Monoclinic Rb2SrSnBr6 from first principles

Rb2SrSnBr6 was derived from Rb2SrPbBr6 (P21/c; itself made from CsSrBr3 by substitution) by replacing Pb by Sn.

Method
We optimised the atoms and lattice with plane-wave PBE in GPAW, keeping the symmetry. We then ran the hybrid r2SCANh (VASP) on the result.

Computing times, on virtual CPUs of a shared server
Method | k-points | One run
PBE (GPAW) | 2×3×2 | 4.7 min on 8 CPUs
r2SCANh (VASP) | 1×2×1 | not given
One run is the wall time to compute the 20-atom cell from scratch, at fixed geometry with those k-points, plus any analysis of its bands, orbitals and charges, which differs between methods.

The r2SCANh k-mesh misses a band edge, which was reached by a step of 0.09 eV along the PBE bands. The formation energy's elemental references include the Br2 molecule.

Structure
The crystal is monoclinic (P21/c). Its primitive cell in extended XYZ format, in Å:
20
Lattice="11.5802 0 0.0066 0 8.0549 0 -0.0646 0 8.429" pbc="T T T"
Br 0.542 2.392 1.745
Br 10.973 5.663 6.691
Br 11.006 6.419 2.476
Br 6.416 5.601 6.753
Br 0.51 1.636 5.959
Br 5.099 2.453 1.682
Br 5.067 1.574 5.897
Br 6.449 6.481 2.539
Br 2.822 4.876 4.487
Br 8.694 3.179 3.948
Br 8.662 0.848 8.163
Br 2.854 7.207 0.273
Rb 2.769 0.196 3.632
Rb 8.747 7.859 4.804
Rb 8.779 4.224 0.589
Rb 2.736 3.831 7.847
Sr 5.79 0 0.003
Sr 5.758 4.027 4.218
Sn 0 0 0
Sn -0.032 4.027 4.214

Stability
At 0 K, the machine-learned potential SevenNet-0 finds it unstable, with imaginary vibration at the zone centre (down to 53i cm⁻¹).

Properties
Property | PBE | r2SCANh
Band gap (eV) | 1.73 | 2.48
Formation energy (eV/atom) | −1.701 | n/a
Volume per atom (Å³) | 39.31 | n/a

In PBE the gap is direct; the valence edge is mainly Br p and Sn s; the conduction edge is mainly Sn p. Local-orbital LDA in the program SIESTA has no result, as its relaxation didn't settle in 14 steps.